Relaxed structures: Ge3Si3N8

One point defect at a time was put into Ge3Si3N8: N vacancy (next to 1 Ge and 2 Si); Si-on-Ge antisite; Si interstitial. The perfect cell has 28 atoms. Its lattice was held, and the atoms relaxed.

A neutral N vacancy (next to 1 Ge and 2 Si) in Ge3Si3N8 (R3), 28-atom cell, spin-polarized, relaxed in r2SCAN (VASP):
27
Lattice="4.6829 2.7037 -3.8332 -4.6829 2.7037 -3.8332 0 5.4073 3.8332" pbc="T T T"
Si 0.587 3.723 -5.28
Si -1.745 5.731 -5.26
N -0.013 5.388 -5.114
Si 1.11 6.737 -5.139
Ge -0.42 8.884 -4.452
Ge -2.969 3.083 -4.295
Ge 3.505 3.993 -4.32
N 0.343 2.871 -3.767
N -2.393 6.433 -3.785
N 2.103 6.963 -3.729
N -2.473 3.809 -2.652
N 2.725 4.211 -2.67
N -0.27 8.3 -2.658
Ge -0.617 3.703 -2.401
Ge 1.779 5.764 -2.352
Ge -1.209 6.769 -2.383
N -0.008 5.403 -2.281
N 2.295 9.134 -1.863
N 2.053 1.581 -1.84
N -0.267 2.877 -0.802
N 2.371 6.441 -0.774
N -2.147 6.861 -0.797
Si 0.563 3.835 0.387
N 0.001 5.508 0.536
Si -1.754 5.758 0.484
Si 1.212 6.8 0.463
N -0.013 5.303 3.441

A neutral Si-on-Ge antisite in Ge3Si3N8 (R3), 28-atom cell, relaxed in r2SCAN (VASP):
28
Lattice="4.6829 2.7037 -3.8332 -4.6829 2.7037 -3.8332 0 5.4073 3.8332" pbc="T T T"
Si 0.581 3.736 -5.287
N -0.013 5.415 -5.15
Si 1.169 6.75 -5.248
Ge -2.917 3.066 -4.31
Ge 3.469 4.08 -4.297
N 0.335 2.842 -3.791
N -2.372 6.394 -3.764
N 2.041 6.916 -3.706
N -2.361 3.744 -2.682
N 2.599 4.26 -2.674
N -0.273 8.313 -2.707
Ge -0.538 3.71 -2.397
Si 1.762 5.764 -2.392
Ge -1.171 6.743 -2.386
N 0.083 5.422 -2.289
N 2.052 1.575 -1.883
N 2.289 9.112 -1.852
N -4.334 5.539 -1.848
Si 2.92 3.051 -1.453
N 2.27 6.408 -0.857
N -0.243 2.902 -0.778
N -2.047 6.864 -0.77
Ge 4.087 6.402 -0.498
Si 1.153 6.748 0.444
Si 0.607 3.721 0.486
Si -1.76 5.708 0.497
N -0.003 5.396 0.611
N -0.018 5.417 3.483

A neutral Si-on-Ge antisite in Ge3Si3N8 (R3), 28-atom cell, relaxed in PBE (VASP):
28
Lattice="4.721 2.7257 -3.8634 -4.721 2.7257 -3.8634 0 5.4514 3.8634" pbc="T T T"
Si 0.586 3.767 -5.329
Si 1.178 6.805 -5.289
N -0.014 5.459 -5.193
Ge -2.941 3.092 -4.344
Ge 3.497 4.114 -4.33
N 0.341 2.865 -3.822
N -2.392 6.443 -3.794
N 2.056 6.973 -3.734
N -2.38 3.773 -2.701
N 2.622 4.296 -2.692
N -0.278 8.382 -2.727
Ge -0.541 3.739 -2.416
Si 1.776 5.811 -2.411
Ge -1.179 6.797 -2.404
N 0.085 5.466 -2.309
N 2.066 1.591 -1.9
N -4.366 5.585 -1.863
N 2.306 9.184 -1.867
Si 2.943 3.076 -1.464
N 2.286 6.458 -0.863
N -0.246 2.928 -0.782
N -2.062 6.92 -0.773
Ge 4.119 6.454 -0.502
Si 1.162 6.803 0.446
Si 0.612 3.752 0.49
Si -1.774 5.753 0.501
N -0.003 5.439 0.614
N -0.019 5.461 3.509

A neutral Si interstitial in Ge3Si3N8 (R3), 28-atom cell, relaxed in r2SCAN (VASP):
29
Lattice="4.6829 2.7037 -3.8332 -4.6829 2.7037 -3.8332 0 5.4073 3.8332" pbc="T T T"
Si 0.969 6.776 -5.263
Si -1.775 5.682 -5.173
N -0.067 5.343 -5.097
N 0.627 2.89 -3.862
N 2.1 6.829 -3.914
N -2.291 6.392 -3.683
N -2.717 3.719 -2.752
N -0.391 8.265 -2.702
N 2.737 4.207 -2.488
Ge 1.808 5.757 -2.413
Ge -1.094 6.668 -2.407
N 1.951 9.02 -2.41
Ge -0.117 3.51 -2.294
N 0.077 5.316 -2.264
Si -1.948 2.339 -2.05
N 2.053 1.555 -1.912
N -4.328 5.641 -1.727
Si 0.506 9.081 -1.523
N 2.31 6.451 -0.84
N -1.942 6.92 -0.849
N 0.148 2.899 -0.551
Ge -3.01 8.442 -0.604
Ge 4.053 6.427 -0.43
Ge -1.051 1.527 -0.217
Si -1.748 5.619 0.259
Si 1.202 6.749 0.403
N 0.016 5.439 0.598
Si 0.748 3.817 0.655
N -0.08 5.412 3.427

A neutral Si interstitial in Ge3Si3N8 (R3), 28-atom cell, relaxed in PBE (VASP):
29
Lattice="4.721 2.7257 -3.8634 -4.721 2.7257 -3.8634 0 5.4514 3.8634" pbc="T T T"
Si 0.975 6.827 -5.308
Si -1.794 5.728 -5.214
N -0.071 5.385 -5.139
N 0.633 2.916 -3.891
N 2.118 6.882 -3.949
N -2.31 6.443 -3.711
N -2.734 3.754 -2.775
N -0.397 8.336 -2.719
N 2.762 4.241 -2.506
Ge 1.826 5.804 -2.431
Ge -1.101 6.724 -2.427
N 1.965 9.091 -2.43
Ge -0.118 3.545 -2.31
N 0.082 5.363 -2.282
Si -1.963 2.358 -2.068
N 2.067 1.568 -1.928
N -4.362 5.686 -1.74
Si 0.51 9.157 -1.533
N -1.953 6.975 -0.853
N 2.328 6.504 -0.844
N 0.15 2.922 -0.555
Ge -3.035 8.509 -0.61
Ge 4.086 6.478 -0.433
Ge -1.058 1.535 -0.22
Si -1.763 5.663 0.261
Si 1.207 6.804 0.407
N 0.014 5.482 0.601
Si 0.754 3.848 0.662
N -0.08 5.453 3.45
